Mg4Sn3GeSb8 (P1)

This crystal was modelled from MgGeN2 (Pna21) by replacing 75% of the Ge by Sn in an ordered pattern, then replacing N by Sb.

How was it computed?
The geometry is from HSE06 (our DFT code, 420 eV cutoff). Single-point runs followed with r2SCAN+SOC (our DFT code). Values from r2SCAN (our DFT code) follow a separate relaxation.

Computing times, on virtual CPUs of a shared Intel Xeon server
Method | k-points | One run
HSE06 (our DFT code) | 4×3×4 | 4 min on 8 CPUs
r2SCAN (our DFT code) | 4×3×4 | 3.3 min on 4 CPUs
r2SCAN+SOC (our DFT code) | 4×3×4 | 4.4 min on 8 CPUs
One run is the wall time to compute the 16-atom cell from scratch, at fixed geometry with those k-points, plus any analysis of its bands, orbitals and charges, which differs between methods.

What does the calculation predict?
Property | HSE06 | r2SCAN | r2SCAN+SOC
Band gap (eV) | 0.98 | 0.74 | 0.56
Formation energy (eV/atom) | −0.185 | −0.187 | n/a
Volume per atom (Å³) | 33.84 | 33.97 | n/a
Harmonic-mean hole mass (m_e) | n/a | 0.18 | n/a

In HSE06 the gap is direct. SOGGA in the program VASP disagrees on the formation energy, giving −0.023 eV/atom. Local-orbital LDA in the program SIESTA disagrees on the band gap, giving 0.23 eV. The hybrid DD-PBE0 in our DFT code has no result, as it needs a permittivity, and no sound one was reached.

What is known of its stability?
At 0 K, PBEsol in our DFT code finds no imaginary vibration at the zone centre.

Where are the atoms?
The crystal is triclinic (P1). Its primitive cell in extended XYZ format, in Å:
16
Lattice="7.867 -0.0016 0.001 -0.0022 9.1876 -0.0061 0.001 -0.0045 7.4906" pbc="T T T"
Sb 0.549 5.745 2.883
Sb 7.259 3.415 6.628
Sb 3.339 1.174 6.457
Sb 4.476 8.13 2.897
Sb 0.839 1.113 2.885
Sb 7.177 8.07 6.627
Sb 3.258 5.733 6.628
Sb 4.566 3.333 2.899
Mg 0.755 1.141 0.052
Mg 7.154 8.094 3.802
Mg 3.218 5.717 3.792
Mg 4.619 3.438 0.061
Sn 0.604 5.763 0.062
Sn 7.255 3.362 3.805
Sn 4.521 8.073 0.058
Ge 3.335 1.155 3.795